Relaxed structures: Ag

The crystal structure of Ag was changed from fcc to hcp or P63/mmc. The composition was held, and the atoms and the lattice relaxed within each structure's symmetry.

Ag (P63/mmc), started as hcp, relaxed in PBE (VASP):
{"group": "P6_3/mmc", "cell": {"a": 2.916, "c": 4.845}, "sites": [["Ag", "2c", "1/3", "2/3", 0.25]]}

Ag (P63/mmc), started as hcp, relaxed in revPBE (GPAW):
{"group": "P6_3/mmc", "cell": {"a": 2.95, "c": 4.888}, "sites": [["Ag", "2c", "1/3", "2/3", 0.25]]}
